Relaxed structures: K2HSeI

In K2HSeI, every K atom was replaced by Rb, Ag or Cs. Each began in the structure of K2HSeI, and the atoms and the lattice relaxed within its symmetry.

Rb2HSeI (P21/m), relaxed in PBEsol:
{"group": "P2_1/m", "cell": {"a": 7.182, "b": 5.279, "c": 9.63, "beta": 98.26}, "sites": [["H", "2e", 0.3644, 0.25, 0.2533], ["I", "2e", 0.2798, 0.25, 0.6285], ["Rb", "2e", 0.2176, 0.75, 0.3617], ["Rb", "2e", 0.2708, 0.75, 0.893], ["Se", "2e", 0.2283, 0.25, 0.1219]]}

Ag2HSeI (P21/m), relaxed in PBEsol:
{"group": "P2_1/m", "cell": {"a": 7.164, "b": 4.506, "c": 7.295, "beta": 95.79}, "sites": [["Ag", "2e", 0.1238, 0.25, 0.5083], ["Ag", "2e", 0.4018, 0.75, 0.0769], ["H", "2e", 0.4174, 0.75, 0.5449], ["I", "2e", 0.2081, 0.25, 0.9058], ["Se", "2e", 0.2585, 0.75, 0.3962]]}

Cs2HSeI (P21/m), relaxed in PBEsol:
{"group": "P2_1/m", "cell": {"a": 7.521, "b": 5.533, "c": 10.099, "beta": 98.4}, "sites": [["Cs", "2e", 0.22, 0.75, 0.3652], ["Cs", "2e", 0.2692, 0.75, 0.894], ["H", "2e", 0.3633, 0.25, 0.2493], ["I", "2e", 0.28, 0.25, 0.6316], ["Se", "2e", 0.2313, 0.25, 0.125]]}

Ag2HSeI (P21/m), held on the lattice of K2HSeI, relaxed in r2SCAN:
{"group": "P2_1/m", "cell": {"a": 6.978, "b": 5.092, "c": 9.439, "beta": 97.09}, "sites": [["Ag", "2e", 0.2493, 0.25, 0.0373], ["Ag", "2e", 0.4379, 0.75, 0.1488], ["H", "2e", 0.2888, 0.75, 0.8556], ["I", "2e", 0.0286, 0.75, 0.1931], ["Se", "2e", 0.4533, 0.75, 0.7723]]}

Ag2HSeI (P21/m), held on the lattice of K2HSeI, relaxed in PBEsol:
{"group": "P2_1/m", "cell": {"a": 6.897, "b": 5.061, "c": 9.249, "beta": 98.05}, "sites": [["Ag", "2e", 0.2462, 0.25, 0.0474], ["Ag", "2e", 0.4481, 0.75, 0.1388], ["H", "2e", 0.2779, 0.75, 0.8721], ["I", "2e", 0.0421, 0.75, 0.186], ["Se", "2e", 0.4344, 0.75, 0.776]]}
